Relaxed structures: Ta2Si

The amount of In in Ta2Si was varied, by putting it in place of one Si atom in cells of 24 and 12 atoms. In each cell the atoms and the lattice relaxed.

In substituting for Si in Ta2Si (I4/mcm), 12.5% In, relaxed in r2SCAN:
{"group": "I422", "cell": {"a": 8.787, "c": 10.204}, "sites": [["In", "2a", 0, 0, 0], ["Si", "2b", 0, 0, 0.5], ["Si", "4c", 0, 0.5, 0], ["Si", "4d", 0, 0.5, 0.25], ["Si", "4e", 0, 0, 0.2549], ["Ta", "16k", 0.0865, 0.2526, 0.3755], ["Ta", "16k", 0.0901, 0.2587, 0.8703]]}

In substituting for Si in Ta2Si (I4/mcm), 12.5% In, relaxed in PBEsol:
{"group": "I422", "cell": {"a": 8.741, "c": 10.179}, "sites": [["In", "2a", 0, 0, 0], ["Si", "2b", 0, 0, 0.5], ["Si", "4c", 0, 0.5, 0], ["Si", "4d", 0, 0.5, 0.25], ["Si", "4e", 0, 0, 0.2546], ["Ta", "16k", 0.087, 0.2524, 0.3754], ["Ta", "16k", 0.0906, 0.2584, 0.8703]]}

In substituting for Si in Ta2Si (I4/mcm), 12.5% In, relaxed in r2SCAN+SOC:
{"group": "I422", "cell": {"a": 8.788, "c": 10.194}, "sites": [["In", "2a", 0, 0, 0], ["Si", "2b", 0, 0, 0.5], ["Si", "4c", 0, 0.5, 0], ["Si", "4d", 0, 0.5, 0.25], ["Si", "4e", 0, 0, 0.2547], ["Ta", "16k", 0.0867, 0.2526, 0.3755], ["Ta", "16k", 0.0901, 0.2587, 0.8703]]}

In substituting for Si in Ta2Si (I4/mcm), 12.5% In, relaxed in HSE06:
{"group": "I422", "cell": {"a": 8.788, "c": 10.191}, "sites": [["In", "2a", 0, 0, 0], ["Si", "2b", 0, 0, 0.5], ["Si", "4c", 0, 0.5, 0], ["Si", "4d", 0, 0.5, 0.25], ["Si", "4e", 0, 0, 0.2545], ["Ta", "16k", 0.0858, 0.2527, 0.3753], ["Ta", "16k", 0.0895, 0.2587, 0.8704]]}

In substituting for Si in Ta2Si (I4/mcm), 25% In, relaxed in r2SCAN:
{"group": "P422", "cell": {"a": 6.256, "c": 5.16}, "sites": [["In", "1b", 0, 0, 0.5], ["Si", "1a", 0, 0, 0], ["Si", "1c", 0.5, 0.5, 0], ["Si", "1d", 0.5, 0.5, 0.5], ["Ta", "8p", 0.1712, 0.3516, 0.7577]]}

In substituting for Si in Ta2Si (I4/mcm), 25% In, relaxed in PBEsol:
{"group": "P422", "cell": {"a": 6.221, "c": 5.145}, "sites": [["In", "1b", 0, 0, 0.5], ["Si", "1a", 0, 0, 0], ["Si", "1c", 0.5, 0.5, 0], ["Si", "1d", 0.5, 0.5, 0.5], ["Ta", "8p", 0.1703, 0.3515, 0.7579]]}

In substituting for Si in Ta2Si (I4/mcm), 25% In, relaxed in r2SCAN+SOC:
{"group": "P422", "cell": {"a": 6.258, "c": 5.153}, "sites": [["In", "1b", 0, 0, 0.5], ["Si", "1a", 0, 0, 0], ["Si", "1c", 0.5, 0.5, 0], ["Si", "1d", 0.5, 0.5, 0.5], ["Ta", "8p", 0.1708, 0.3515, 0.7577]]}

In substituting for Si in Ta2Si (I4/mcm), 25% In, relaxed in HSE06:
{"group": "P422", "cell": {"a": 6.255, "c": 5.155}, "sites": [["In", "1b", 0, 0, 0.5], ["Si", "1a", 0, 0, 0], ["Si", "1c", 0.5, 0.5, 0], ["Si", "1d", 0.5, 0.5, 0.5], ["Ta", "8p", 0.172, 0.3513, 0.7575]]}
